Co21In2Ge6 (Fm-3m)

The starting structure is that of Ni21In2P6 (Fm-3m), with Ni replaced by Co, and P replaced by Ge.

VASP relaxed the atoms and the lattice in PBE, with PBE PAW potentials (Co, Ge_d, In_d), a 520 eV cutoff, Gaussian smearing of 0.1 eV and 4×4×4 k-points along the computed cell's own vectors. The spins are collinear and spin–orbit coupling is left out, so no moment has an orbital part. An atom's moment is the part within a sphere round it, so the atoms' moments needn't add up to the cell's. In a test, such moments on V to Ni lay typically 0.2 to 0.4 μB from measured ordered moments.

Computing times, on virtual CPUs of a shared Intel Xeon server
Method | k-points | Work | Runs | Total CPU time
PBE (VASP) | 4×4×4 | 1 cell of 29 atoms, relaxed | 2 | 1.9 h
A total includes any relaxation, mostly from another method's geometry, and further runs for band edges, spin states, other properties or references, whose cells and meshes can differ.

The PBE formation energy is against the pure elements, each relaxed by the same method, and has no fitted corrections. In a test on known compounds, such values lay typically 0.05 eV per atom from measured enthalpies, and over 0.18 in one case of ten.

The crystal is cubic, Fm-3m (No. 225), with a = 11.432 Å. These and the sites are of the conventional cell, and the computed one has 29 atoms.

Element | Site | Position | Spin moment in PBE (μB)
Co | 32f | 0.1234, 0.1234, 0.3766 | 0.58
Co | 48h | 0, 0.1740, 0.1740 | 1.36
Co | 4a | 0, 0, 0 | 1.85
Ge | 24e | 0, 0, 0.2767 | −0.07
In | 8c | 1/4, 1/4, 1/4 | −0.06

Property | Method and value
Net spin moment of the 29-atom cell | PBE gives 21.50 μB
Formation energy | PBE gives 0.155 eV/atom
Volume | PBE gives 12.88 Å³ per atom

In PBE the state given has parallel spins, and no gap or one of under 0.1 eV. Its spins started with sizes of 2.5 μB on Co. The crystal was relaxed from a start with parallel spins. No other order was tried, so the true one is left open. The relaxation kept the symmetry of the atoms and their starting spins. Any distortions of under 0.02 Å were then averaged out.

As the formation energy is positive, the crystal is unstable against its elements in this method.